Relaxed structures: Pb2O3

In Pb2O3, a fraction x of the Pb atoms was replaced by Sn. Every composition used one cell of 20 atoms with 8 of these sites, and the atoms and the lattice relaxed.

Sn3Pb5O12 (P1), relaxed in PBEsol:
20
Lattice="7.4962 -0.0574 -0.0012 -0.0429 5.5446 0.0027 -3.0176 0.0264 7.0896" pbc="T T T"
O 1.282 0.555 0.302
Pb 0.273 4.196 0.806
O 6.636 2.269 0.914
Sn 4.021 4.034 1.14
O 3.98 0.53 1.692
O 2.005 3.54 1.87
Pb 1.777 1.319 2.578
O -0.572 5.168 2.635
Pb 5.669 1.357 2.687
O 4.712 3.304 3.113
O -0.275 2.381 3.891
Sn -1.26 4.157 4.366
O 5.096 0.303 4.581
Pb 2.538 4.195 4.663
O 2.594 1.96 5.176
O 0.332 4.81 5.419
O -2.181 3.164 5.981
Pb 0.348 1.445 6.118
Sn 4.215 1.326 6.219
O 3.168 5.123 6.758

Sn3Pb5O12 (P1), relaxed in r2SCAN+rVV10:
20
Lattice="7.4865 -0.0567 -0.0124 -0.0424 5.5242 0.0027 -3.0243 0.026 7.086" pbc="T T T"
O 1.286 0.541 0.298
Pb 0.262 4.183 0.803
O 6.67 2.241 0.918
Sn 3.995 4.011 1.158
O 3.977 0.513 1.703
O 1.992 3.531 1.861
Pb 1.768 1.316 2.566
O -0.604 5.131 2.62
Pb 5.663 1.352 2.67
O 4.692 3.282 3.104
O -0.289 2.381 3.881
Sn -1.278 4.143 4.361
O 5.099 0.314 4.572
Pb 2.51 4.187 4.663
O 2.596 1.965 5.182
O 0.314 4.803 5.386
O -2.191 3.16 5.972
Pb 0.35 1.44 6.108
Sn 4.217 1.325 6.201
O 3.168 5.117 6.735

Sn5Pb3O12 (P1), relaxed in PBEsol:
20
Lattice="7.4511 0.0615 -0.0943 0.0458 5.5187 0.0035 -3.0883 -0.02 7.1508" pbc="T T T"
O 1.274 0.541 0.391
O 6.585 2.358 0.81
Pb 0.29 4.157 0.818
Sn 4.016 4.08 1.177
O 3.88 0.662 1.689
O 2.029 3.352 1.804
Sn 1.878 1.294 2.438
Pb 5.662 1.46 2.629
O -0.679 5.028 2.607
O 4.623 3.338 3.149
O -0.25 2.375 3.907
Sn -1.272 4.104 4.424
O 5.131 0.461 4.582
Sn 2.413 4.272 4.676
O 2.541 2.234 5.228
O 0.403 4.728 5.406
Pb 0.35 1.469 6.063
O -2.108 3.093 6.082
Sn 4.156 1.425 6.168
O 3.166 5.172 6.551

Sn5Pb3O12 (P1), relaxed in r2SCAN+rVV10:
20
Lattice="7.4403 0.054 -0.1224 0.0404 5.5005 0.0045 -3.1107 -0.0155 7.1646" pbc="T T T"
O 1.279 0.519 0.38
O 6.624 2.313 0.805
Pb 0.264 4.145 0.82
Sn 3.989 4.062 1.183
O 3.869 0.646 1.7
O 2.017 3.332 1.758
Sn 1.88 1.288 2.394
Pb 5.659 1.45 2.609
O -0.734 4.991 2.599
O 4.6 3.304 3.121
O -0.286 2.382 3.935
Sn -1.313 4.096 4.438
O 5.109 0.464 4.567
Sn 2.368 4.265 4.687
O 2.524 2.247 5.255
O 0.371 4.722 5.385
Sn 4.143 1.42 6.15
Pb 0.356 1.469 6.057
O -2.155 3.105 6.086
O 3.135 5.168 6.537

Sn7PbO12 (P1), relaxed in PBEsol:
20
Lattice="7.4057 -0.0256 -0.1077 -0.0191 5.4518 0.0126 -3.0826 0.0263 7.0992" pbc="T T T"
O 1.292 0.505 0.341
O 6.53 2.176 0.907
Pb 0.219 4.102 0.881
Sn 3.988 3.981 1.095
O 3.965 0.618 1.711
O 1.997 3.325 1.801
Sn 1.956 1.24 2.359
Sn 5.633 1.374 2.643
O -0.773 5.06 2.622
O 4.623 3.139 3.05
O -0.322 2.334 3.954
Sn -1.361 4.093 4.407
O 5.014 0.427 4.469
Sn 2.343 4.19 4.626
O 2.406 2.11 5.23
O 0.318 4.829 5.325
Sn 0.355 1.471 5.911
O -2.269 3.151 6.035
Sn 4.085 1.349 6.135
O 3.04 5.049 6.542

Sn7PbO12 (P1), relaxed in r2SCAN+rVV10:
20
Lattice="7.3932 -0.0251 -0.1367 -0.0189 5.4357 0.0119 -3.1051 0.025 7.1071" pbc="T T T"
O 1.278 0.483 0.35
O 6.544 2.149 0.894
Pb 0.191 4.087 0.885
Sn 3.958 3.97 1.097
O 3.948 0.603 1.726
O 1.986 3.298 1.743
Sn 1.954 1.236 2.327
Sn 5.623 1.368 2.621
O -0.809 5.029 2.617
O 4.609 3.119 3.019
O -0.344 2.338 3.967
Sn -1.388 4.083 4.415
O 5.011 0.441 4.456
Sn 2.307 4.18 4.628
O 2.385 2.118 5.248
O 0.3 4.831 5.29
Sn 0.36 1.471 5.887
O -2.31 3.157 6.032
Sn 4.073 1.347 6.112
O 3.018 5.047 6.507

Sn2O3 (P21/c), relaxed in r2SCAN+rVV10:
{"group": "P2_1/c", "cell": {"a": 7.36, "b": 5.388, "c": 7.649, "beta": 114.21}, "sites": [["O", "4e", 0.049, 0.5827, 0.8562], ["O", "4e", 0.1904, 0.0766, 0.0587], ["O", "4e", 0.3593, 0.6158, 0.2484], ["Sn", "4e", 0.0773, 0.7472, 0.6192], ["Sn", "4e", 0.4011, 0.2316, 0.3374]]}
